Relaxed structures: Hf2TiO6

Hydrostatic pressure was applied to Hf2TiO6. The atoms and the lattice relaxed at each pressure.

Hf2TiO6 (P-3m1), at 5 GPa, relaxed in PBEsol:
{"group": "P-3m1", "cell": {"a": 3.506, "c": 8.442}, "sites": [["Hf", "2d", "1/3", "2/3", 0.1752], ["O", "2c", 0, 0, 0.262], ["O", "2d", "1/3", "2/3", 0.4284], ["O", "2d", "1/3", "2/3", 0.9129], ["Ti", "1b", 0, 0, 0.5]]}

Hf2TiO6 (P-3m1), at 10 GPa, relaxed in PBEsol:
{"group": "P-3m1", "cell": {"a": 3.487, "c": 8.392}, "sites": [["Hf", "2d", "1/3", "2/3", 0.1751], ["O", "2c", 0, 0, 0.2619], ["O", "2d", "1/3", "2/3", 0.4288], ["O", "2d", "1/3", "2/3", 0.9131], ["Ti", "1b", 0, 0, 0.5]]}

Hf2TiO6 (P-3m1), at 15 GPa, relaxed in PBEsol:
{"group": "P-3m1", "cell": {"a": 3.469, "c": 8.346}, "sites": [["Hf", "2d", "1/3", "2/3", 0.1751], ["O", "2c", 0, 0, 0.2619], ["O", "2d", "1/3", "2/3", 0.4291], ["O", "2d", "1/3", "2/3", 0.9133], ["Ti", "1b", 0, 0, 0.5]]}

Hf2TiO6 (P-3m1), at 20 GPa, relaxed in PBEsol:
{"group": "P-3m1", "cell": {"a": 3.452, "c": 8.302}, "sites": [["Hf", "2d", "1/3", "2/3", 0.175], ["O", "2c", 0, 0, 0.2618], ["O", "2d", "1/3", "2/3", 0.4294], ["O", "2d", "1/3", "2/3", 0.9135], ["Ti", "1b", 0, 0, 0.5]]}
